Relaxed structures: SrCl2

Films of SrCl2 with (110) faces were cut to different thicknesses. Each has the bulk's composition, and bare surfaces. The in-plane lattice was held at the bulk's, and all atoms relaxed.

The (110) surface of SrCl2 (Fm-3m), 7.3 Å film, relaxed in r2SCAN (our DFT code):
9
Lattice="4.9458 0 0 0 6.9944 0 0 0 17.8803" pbc="T T F"
Cl 0 1.797 6.427
Cl 0 5.197 6.427
Sr 2.473 3.497 6.663
Sr 0 0 8.94
Cl 2.473 1.713 8.94
Cl 2.473 5.281 8.94
Sr 2.473 3.497 11.217
Cl 0 1.797 11.453
Cl 0 5.197 11.453

The (110) surface of SrCl2 (Fm-3m), 7.3 Å film, relaxed in PBEsol (our DFT code):
9
Lattice="4.8847 0 0 0 6.908 0 0 0 17.8803" pbc="T T F"
Cl 0 1.775 6.46
Cl 0 5.133 6.46
Sr 2.442 3.454 6.694
Sr 0 0 8.94
Cl 2.442 1.689 8.94
Cl 2.442 5.219 8.94
Sr 2.442 3.454 11.186
Cl 0 1.775 11.421
Cl 0 5.133 11.421

The (110) surface of SrCl2 (Fm-3m), 7.3 Å film, relaxed in PBE (SIESTA):
9
Lattice="4.9994 0 0 0 7.0702 0 0 0 17.8803" pbc="T T F"
Cl 0 1.821 6.401
Cl 0 5.249 6.401
Sr 2.5 3.535 6.647
Sr 0 0 8.94
Cl 2.5 1.731 8.94
Cl 2.5 5.339 8.94
Sr 2.5 3.535 11.233
Cl 0 1.821 11.48
Cl 0 5.249 11.48

The (110) surface of SrCl2 (Fm-3m), 12.2 Å film, relaxed in r2SCAN (our DFT code):
15
Lattice="4.9458 0 0 0 6.9944 0 0 0 22.7606" pbc="T T F"
Cl 0 1.801 6.372
Cl 0 5.193 6.372
Sr 2.473 3.497 6.674
Sr 0 0 8.794
Cl 2.473 1.725 8.944
Cl 2.473 5.27 8.944
Cl 0 1.739 11.38
Sr 2.473 3.497 11.38
Cl 0 5.255 11.38
Cl 2.473 1.725 13.817
Cl 2.473 5.27 13.817
Sr 0 0 13.966
Sr 2.473 3.497 16.086
Cl 0 1.801 16.389
Cl 0 5.193 16.389

The (110) surface of SrCl2 (Fm-3m), 12.2 Å film, relaxed in PBEsol (our DFT code):
15
Lattice="4.8847 0 0 0 6.908 0 0 0 22.7606" pbc="T T F"
Cl 0 1.78 6.434
Cl 0 5.128 6.434
Sr 2.442 3.454 6.737
Sr 0 0 8.823
Cl 2.442 1.701 8.976
Cl 2.442 5.207 8.976
Cl 0 1.716 11.38
Sr 2.442 3.454 11.38
Cl 0 5.192 11.38
Cl 2.442 1.701 13.784
Cl 2.442 5.207 13.784
Sr 0 0 13.937
Sr 2.442 3.454 16.023
Cl 0 1.78 16.327
Cl 0 5.128 16.327

The (110) surface of SrCl2 (Fm-3m), 12.2 Å film, relaxed in PBE (SIESTA):
15
Lattice="4.9994 0 0 0 7.0702 0 0 0 22.7606" pbc="T T F"
Cl 0 1.825 6.316
Cl 0 5.245 6.316
Sr 2.5 3.535 6.637
Sr 0 0 8.752
Cl 2.5 1.743 8.917
Cl 2.5 5.327 8.917
Cl 0 1.76 11.38
Sr 2.5 3.535 11.38
Cl 0 5.311 11.38
Cl 2.5 1.743 13.844
Cl 2.5 5.327 13.844
Sr 0 0 14.008
Sr 2.5 3.535 16.124
Cl 0 1.825 16.445
Cl 0 5.245 16.445

The (110) surface of SrCl2 (Fm-3m), 17.1 Å film, relaxed in r2SCAN (our DFT code):
21
Lattice="4.9458 0 0 0 6.9944 0 0 0 27.641" pbc="T T F"
Cl 0 1.802 6.335
Cl 0 5.192 6.335
Sr 2.473 3.497 6.65
Sr 0 0 8.742
Cl 2.473 1.726 8.917
Cl 2.473 5.269 8.917
Cl 0 1.743 11.332
Cl 0 5.251 11.332
Sr 2.473 3.497 11.388
Sr 0 0 13.82
Cl 2.473 1.743 13.82
Cl 2.473 5.251 13.82
Cl 0 1.743 16.309
Sr 2.473 3.497 16.253
Cl 0 5.251 16.309
Cl 2.473 1.726 18.724
Cl 2.473 5.269 18.724
Sr 0 0 18.899
Sr 2.473 3.497 20.991
Cl 0 1.802 21.306
Cl 0 5.192 21.306

The (110) surface of SrCl2 (Fm-3m), 17.1 Å film, relaxed in PBEsol (our DFT code):
21
Lattice="4.8847 0 0 0 6.908 0 0 0 27.641" pbc="T T F"
Cl 0 1.781 6.426
Cl 0 5.127 6.426
Sr 2.442 3.454 6.743
Sr 0 0 8.8
Cl 2.442 1.703 8.981
Cl 2.442 5.205 8.981
Cl 0 1.721 11.362
Sr 2.442 3.454 11.419
Cl 0 5.187 11.362
Sr 0 0 13.82
Cl 2.442 1.721 13.82
Cl 2.442 5.187 13.82
Sr 2.442 3.454 16.222
Cl 0 1.721 16.279
Cl 0 5.187 16.279
Cl 2.442 1.703 18.66
Cl 2.442 5.205 18.66
Sr 0 0 18.841
Sr 2.442 3.454 20.898
Cl 0 1.781 21.215
Cl 0 5.127 21.215

The (110) surface of SrCl2 (Fm-3m), 17.1 Å film, relaxed in PBE (SIESTA):
21
Lattice="4.9994 0 0 0 7.0702 0 0 0 27.641" pbc="T T F"
Cl 0 1.826 6.25
Cl 0 5.244 6.25
Sr 2.5 3.535 6.586
Sr 0 0 8.668
Cl 2.5 1.744 8.864
Cl 2.5 5.327 8.864
Cl 0 1.763 11.303
Cl 0 5.307 11.303
Sr 2.5 3.535 11.367
Sr 0 0 13.82
Cl 2.5 1.762 13.82
Cl 2.5 5.308 13.82
Cl 0 1.763 16.338
Sr 2.5 3.535 16.274
Cl 0 5.307 16.338
Cl 2.5 1.744 18.777
Cl 2.5 5.327 18.777
Sr 0 0 18.973
Sr 2.5 3.535 21.055
Cl 0 1.826 21.391
Cl 0 5.244 21.391

The (110) surface of SrCl2 (Fm-3m), 22.0 Å film, relaxed in r2SCAN (our DFT code):
27
Lattice="4.9458 0 0 0 6.9944 0 0 0 32.5213" pbc="T T F"
Cl 0 1.803 6.302
Cl 0 5.192 6.302
Sr 2.473 3.497 6.619
Sr 0 0 8.707
Cl 2.473 1.726 8.886
Cl 2.473 5.268 8.886
Cl 0 1.744 11.296
Cl 0 5.25 11.296
Sr 2.473 3.497 11.362
Sr 0 0 13.77
Cl 2.473 1.745 13.794
Cl 2.473 5.249 13.794
Cl 0 1.747 16.261
Sr 2.473 3.497 16.261
Cl 0 5.248 16.261
Cl 2.473 1.745 18.727
Cl 2.473 5.249 18.727
Sr 0 0 18.751
Cl 0 1.744 21.225
Sr 2.473 3.497 21.159
Cl 0 5.25 21.225
Cl 2.473 1.726 23.635
Cl 2.473 5.268 23.635
Sr 0 0 23.814
Sr 2.473 3.497 25.902
Cl 0 1.803 26.219
Cl 0 5.192 26.219

The (110) surface of SrCl2 (Fm-3m), 22.0 Å film, relaxed in PBEsol (our DFT code):
27
Lattice="4.8847 0 0 0 6.908 0 0 0 32.5213" pbc="T T F"
Cl 0 1.781 6.424
Cl 0 5.127 6.424
Sr 2.442 3.454 6.743
Sr 0 0 8.796
Cl 2.442 1.703 8.98
Cl 2.442 5.205 8.98
Cl 0 1.722 11.356
Sr 2.442 3.454 11.425
Cl 0 5.186 11.356
Sr 0 0 13.8
Cl 2.442 1.723 13.826
Cl 2.442 5.185 13.826
Cl 0 1.725 16.261
Sr 2.442 3.454 16.261
Cl 0 5.183 16.261
Sr 0 0 18.722
Cl 2.442 1.723 18.696
Cl 2.442 5.185 18.696
Sr 2.442 3.454 21.097
Cl 0 1.722 21.165
Cl 0 5.186 21.165
Cl 2.442 1.703 23.541
Cl 2.442 5.205 23.541
Sr 0 0 23.725
Sr 2.442 3.454 25.778
Cl 0 1.781 26.097
Cl 0 5.127 26.097

The (110) surface of SrCl2 (Fm-3m), 22.0 Å film, relaxed in PBE (SIESTA):
27
Lattice="4.9994 0 0 0 7.0702 0 0 0 32.5213" pbc="T T F"
Cl 0 1.826 6.188
Cl 0 5.244 6.188
Sr 2.5 3.535 6.528
Sr 0 0 8.602
Cl 2.5 1.744 8.805
Cl 2.5 5.327 8.805
Cl 0 1.764 11.239
Cl 0 5.306 11.239
Sr 2.5 3.535 11.317
Sr 0 0 13.738
Cl 2.5 1.764 13.768
Cl 2.5 5.306 13.768
Cl 0 1.765 16.261
Sr 2.5 3.535 16.261
Cl 0 5.305 16.261
Sr 0 0 18.784
Cl 2.5 1.764 18.753
Cl 2.5 5.306 18.753
Sr 2.5 3.535 21.204
Cl 0 1.764 21.282
Cl 0 5.306 21.282
Cl 2.5 1.744 23.717
Cl 2.5 5.327 23.717
Sr 0 0 23.919
Sr 2.5 3.535 25.994
Cl 0 1.826 26.334
Cl 0 5.244 26.334
